Relaxed structures: HfTiS4

In HfTiS4, every Ti atom was replaced by Sn or Pt. Each began in the structure of HfTiS4, and the atoms and the lattice relaxed within its symmetry.

HfTiS4 (P-3m1), relaxed in r2SCAN+D3(BJ) (our DFT code):
{"group": "P-3m1", "cell": {"a": 3.528, "c": 11.56}, "sites": [["Hf", "1a", 0, 0, 0], ["S", "2d", "1/3", "2/3", 0.128], ["S", "2d", "1/3", "2/3", 0.6171], ["Ti", "1b", 0, 0, 0.5]]}

HfTiS4 (P-3m1), relaxed in rVV10 (our DFT code):
{"group": "P-3m1", "cell": {"a": 3.567, "c": 11.553}, "sites": [["Hf", "1a", 0, 0, 0], ["S", "2d", "1/3", "2/3", 0.1298], ["S", "2d", "1/3", "2/3", 0.6186], ["Ti", "1b", 0, 0, 0.5]]}

HfTiS4 (P-3m1), relaxed in LDA (GPAW):
{"group": "P-3m1", "cell": {"a": 3.451, "c": 11.057}, "sites": [["Hf", "1a", 0, 0, 0], ["S", "2d", "1/3", "2/3", 0.1353], ["S", "2d", "1/3", "2/3", 0.6234], ["Ti", "1b", 0, 0, 0.5]]}

HfTiS4 (P-3m1), relaxed in r2SCAN+rVV10 (our DFT code):
{"group": "P-3m1", "cell": {"a": 3.531, "c": 11.603}, "sites": [["Hf", "1a", 0, 0, 0], ["S", "2d", "1/3", "2/3", 0.1277], ["S", "2d", "1/3", "2/3", 0.6169], ["Ti", "1b", 0, 0, 0.5]]}

HfTiS4 (P-3m1), relaxed in rev-vdW-DF2 (CP2K):
{"group": "P-3m1", "cell": {"a": 3.507, "c": 11.365}, "sites": [["Hf", "1a", 0, 0, 0], ["S", "2d", "1/3", "2/3", 0.1311], ["S", "2d", "1/3", "2/3", 0.6209], ["Ti", "1b", 0, 0, 0.5]]}

HfSnS4 (P-3m1), relaxed in r2SCAN+D3(BJ) (our DFT code):
{"group": "P-3m1", "cell": {"a": 3.644, "c": 11.828}, "sites": [["Hf", "1a", 0, 0, 0], ["S", "2d", "1/3", "2/3", 0.1209], ["S", "2d", "1/3", "2/3", 0.624], ["Sn", "1b", 0, 0, 0.5]]}

HfSnS4 (P-3m1), relaxed in rVV10 (our DFT code):
{"group": "P-3m1", "cell": {"a": 3.701, "c": 11.731}, "sites": [["Hf", "1a", 0, 0, 0], ["S", "2d", "1/3", "2/3", 0.1227], ["S", "2d", "1/3", "2/3", 0.628], ["Sn", "1b", 0, 0, 0.5]]}

HfSnS4 (P-3m1), relaxed in LDA (GPAW):
{"group": "P-3m1", "cell": {"a": 3.59, "c": 11.387}, "sites": [["Hf", "1a", 0, 0, 0], ["S", "2d", "1/3", "2/3", 0.1257], ["S", "2d", "1/3", "2/3", 0.6297], ["Sn", "1b", 0, 0, 0.5]]}

HfSnS4 (P-3m1), relaxed in rev-vdW-DF2 (CP2K):
{"group": "P-3m1", "cell": {"a": 3.666, "c": 11.567}, "sites": [["Hf", "1a", 0, 0, 0], ["S", "2d", "1/3", "2/3", 0.1229], ["S", "2d", "1/3", "2/3", 0.6308], ["Sn", "1b", 0, 0, 0.5]]}

HfPtS4 (P-3m1), relaxed in r2SCAN+D3(BJ) (our DFT code):
{"group": "P-3m1", "cell": {"a": 3.58, "c": 11.114}, "sites": [["Hf", "1a", 0, 0, 0], ["Pt", "1b", 0, 0, 0.5], ["S", "2d", "1/3", "2/3", 0.1312], ["S", "2d", "1/3", "2/3", 0.6088]]}

HfPtS4 (P-3m1), relaxed in rVV10 (our DFT code):
{"group": "P-3m1", "cell": {"a": 3.635, "c": 11.058}, "sites": [["Hf", "1a", 0, 0, 0], ["Pt", "1b", 0, 0, 0.5], ["S", "2d", "1/3", "2/3", 0.133], ["S", "2d", "1/3", "2/3", 0.6118]]}

HfPtS4 (P-3m1), relaxed in LDA (GPAW):
{"group": "P-3m1", "cell": {"a": 3.539, "c": 10.577}, "sites": [["Hf", "1a", 0, 0, 0], ["Pt", "1b", 0, 0, 0.5], ["S", "2d", "1/3", "2/3", 0.1379], ["S", "2d", "1/3", "2/3", 0.6128]]}

HfPtS4 (P-3m1), relaxed in rev-vdW-DF2 (CP2K):
{"group": "P-3m1", "cell": {"a": 3.582, "c": 10.87}, "sites": [["Hf", "1a", 0, 0, 0], ["Pt", "1b", 0, 0, 0.5], ["S", "2d", "1/3", "2/3", 0.1343], ["S", "2d", "1/3", "2/3", 0.6136]]}

HfSnS4 (P-3m1), held on the lattice of HfTiS4, relaxed in r2SCAN+D3(BJ) (our DFT code):
{"group": "P-3m1", "cell": {"a": 3.528, "c": 11.558}, "sites": [["Hf", "1a", 0, 0, 0], ["S", "2d", "1/3", "2/3", 0.1274], ["S", "2d", "1/3", "2/3", 0.6297], ["Sn", "1b", 0, 0, 0.5]]}

HfSnS4 (P-3m1), held on the lattice of HfTiS4, relaxed in rVV10 (our DFT code):
{"group": "P-3m1", "cell": {"a": 3.567, "c": 11.554}, "sites": [["Hf", "1a", 0, 0, 0], ["S", "2d", "1/3", "2/3", 0.1291], ["S", "2d", "1/3", "2/3", 0.6329], ["Sn", "1b", 0, 0, 0.5]]}

HfSnS4 (P-3m1), held on the lattice of HfTiS4, relaxed in LDA (GPAW):
{"group": "P-3m1", "cell": {"a": 3.451, "c": 11.057}, "sites": [["Hf", "1a", 0, 0, 0], ["S", "2d", "1/3", "2/3", 0.1344], ["S", "2d", "1/3", "2/3", 0.637], ["Sn", "1b", 0, 0, 0.5]]}

HfSnS4 (P-3m1), held on the lattice of HfTiS4, relaxed in r2SCAN+rVV10 (our DFT code):
{"group": "P-3m1", "cell": {"a": 3.531, "c": 11.602}, "sites": [["Hf", "1a", 0, 0, 0], ["S", "2d", "1/3", "2/3", 0.1271], ["S", "2d", "1/3", "2/3", 0.6295], ["Sn", "1b", 0, 0, 0.5]]}

HfSnS4 (P-3m1), held on the lattice of HfTiS4, relaxed in rev-vdW-DF2 (CP2K):
{"group": "P-3m1", "cell": {"a": 3.507, "c": 11.366}, "sites": [["Hf", "1a", 0, 0, 0], ["S", "2d", "1/3", "2/3", 0.1302], ["S", "2d", "1/3", "2/3", 0.6364], ["Sn", "1b", 0, 0, 0.5]]}
